Relaxed structures: WPt6Zn

One point defect at a time was put into WPt6Zn: Zn vacancy; Pt-on-Zn antisite. The perfect cell has 32 atoms. Its lattice was held, and the atoms relaxed.

WPt6Zn (P4/mmm), relaxed in vdW-DF2 (VASP):
{"group": "P4/mmm", "cell": {"a": 4.086, "c": 8.118}, "sites": [["Pt", "1c", 0.5, 0.5, 0], ["Pt", "1d", 0.5, 0.5, 0.5], ["Pt", "4i", 0, 0.5, 0.2417], ["W", "1a", 0, 0, 0], ["Zn", "1b", 0, 0, 0.5]]}

WPt6Zn (P4/mmm), relaxed in r2SCAN+SOC (our DFT code):
{"group": "P4/mmm", "cell": {"a": 3.926, "c": 7.796}, "sites": [["Pt", "1c", 0.5, 0.5, 0], ["Pt", "1d", 0.5, 0.5, 0.5], ["Pt", "4i", 0, 0.5, 0.2448], ["W", "1a", 0, 0, 0], ["Zn", "1b", 0, 0, 0.5]]}

A neutral Zn vacancy in WPt6Zn (P4/mmm), 32-atom cell, relaxed in r2SCAN (our DFT code):
{"group": "I4/mmm", "cell": {"a": 7.856, "c": 15.602}, "sites": [["Pt", "8f", 0.25, 0.25, 0.25], ["Pt", "8h", 0.2495, 0.2495, 0], ["Pt", "16n", 0, 0.2486, 0.1264], ["Pt", "16n", 0, 0.2501, 0.3722], ["W", "4d", 0, 0.5, 0.25], ["W", "4e", 0, 0, 0.2471], ["Zn", "2b", 0, 0, 0.5], ["Zn", "4c", 0, 0.5, 0]]}

A neutral Zn vacancy in WPt6Zn (P4/mmm), 32-atom cell, relaxed in PBEsol (our DFT code):
{"group": "I4/mmm", "cell": {"a": 7.817, "c": 15.527}, "sites": [["Pt", "8f", 0.25, 0.25, 0.25], ["Pt", "8h", 0.2492, 0.2492, 0], ["Pt", "16n", 0, 0.2485, 0.1261], ["Pt", "16n", 0, 0.2501, 0.3725], ["W", "4d", 0, 0.5, 0.25], ["W", "4e", 0, 0, 0.2474], ["Zn", "2b", 0, 0, 0.5], ["Zn", "4c", 0, 0.5, 0]]}

A neutral Zn vacancy in WPt6Zn (P4/mmm), 32-atom cell, relaxed in vdW-DF2 (VASP):
{"group": "I4/mmm", "cell": {"a": 8.172, "c": 16.236}, "sites": [["Pt", "8f", 0.25, 0.25, 0.25], ["Pt", "8h", 0.2498, 0.2498, 0.5], ["Pt", "16n", 0, 0.2481, 0.1275], ["Pt", "16n", 0, 0.2504, 0.3705], ["W", "4d", 0, 0.5, 0.25], ["W", "4e", 0, 0, 0.246], ["Zn", "2b", 0, 0, 0.5], ["Zn", "4c", 0, 0.5, 0]]}

A neutral Zn vacancy in WPt6Zn (P4/mmm), 32-atom cell, relaxed in r2SCAN+SOC (our DFT code):
{"group": "I4/mmm", "cell": {"a": 7.852, "c": 15.593}, "sites": [["Pt", "8f", 0.25, 0.25, 0.25], ["Pt", "8h", 0.2495, 0.2495, 0], ["Pt", "16n", 0, 0.2485, 0.1263], ["Pt", "16n", 0, 0.2502, 0.3723], ["W", "4d", 0, 0.5, 0.25], ["W", "4e", 0, 0, 0.2471], ["Zn", "2b", 0, 0, 0.5], ["Zn", "4c", 0, 0.5, 0]]}

A neutral Pt-on-Zn antisite in WPt6Zn (P4/mmm), 32-atom cell, relaxed in r2SCAN (our DFT code):
{"group": "I4/mmm", "cell": {"a": 7.856, "c": 15.602}, "sites": [["Pt", "2a", 0, 0, 0], ["Pt", "8f", 0.25, 0.25, 0.25], ["Pt", "8h", 0.2499, 0.2499, 0.5], ["Pt", "16n", 0, 0.2482, 0.3728], ["Pt", "16n", 0, 0.2531, 0.129], ["W", "4d", 0, 0.5, 0.25], ["W", "4e", 0, 0, 0.2499], ["Zn", "2b", 0, 0, 0.5], ["Zn", "4c", 0, 0.5, 0]]}

A neutral Pt-on-Zn antisite in WPt6Zn (P4/mmm), 32-atom cell, relaxed in PBEsol (our DFT code):
{"group": "I4/mmm", "cell": {"a": 7.817, "c": 15.527}, "sites": [["Pt", "2a", 0, 0, 0], ["Pt", "8f", 0.25, 0.25, 0.25], ["Pt", "8h", 0.2498, 0.2498, 0], ["Pt", "16n", 0, 0.2484, 0.3731], ["Pt", "16n", 0, 0.2527, 0.1287], ["W", "4d", 0, 0.5, 0.25], ["W", "4e", 0, 0, 0.2498], ["Zn", "2b", 0, 0, 0.5], ["Zn", "4c", 0, 0.5, 0]]}

A neutral Pt-on-Zn antisite in WPt6Zn (P4/mmm), 32-atom cell, relaxed in vdW-DF2 (VASP):
{"group": "I4/mmm", "cell": {"a": 8.172, "c": 16.236}, "sites": [["Pt", "2a", 0, 0, 0], ["Pt", "8f", 0.25, 0.25, 0.25], ["Pt", "8h", 0.2495, 0.2495, 0.5], ["Pt", "16n", 0, 0.248, 0.3713], ["Pt", "16n", 0, 0.2531, 0.1304], ["W", "4d", 0, 0.5, 0.25], ["W", "4e", 0, 0, 0.2497], ["Zn", "2b", 0, 0, 0.5], ["Zn", "4c", 0, 0.5, 0]]}

A neutral Pt-on-Zn antisite in WPt6Zn (P4/mmm), 32-atom cell, relaxed in r2SCAN+SOC (our DFT code):
{"group": "I4/mmm", "cell": {"a": 7.852, "c": 15.593}, "sites": [["Pt", "2a", 0, 0, 0], ["Pt", "8f", 0.25, 0.25, 0.25], ["Pt", "8h", 0.2499, 0.2499, 0.5], ["Pt", "16n", 0, 0.2483, 0.3729], ["Pt", "16n", 0, 0.2529, 0.1289], ["W", "4d", 0, 0.5, 0.25], ["W", "4e", 0, 0, 0.2499], ["Zn", "2b", 0, 0, 0.5], ["Zn", "4c", 0, 0.5, 0]]}
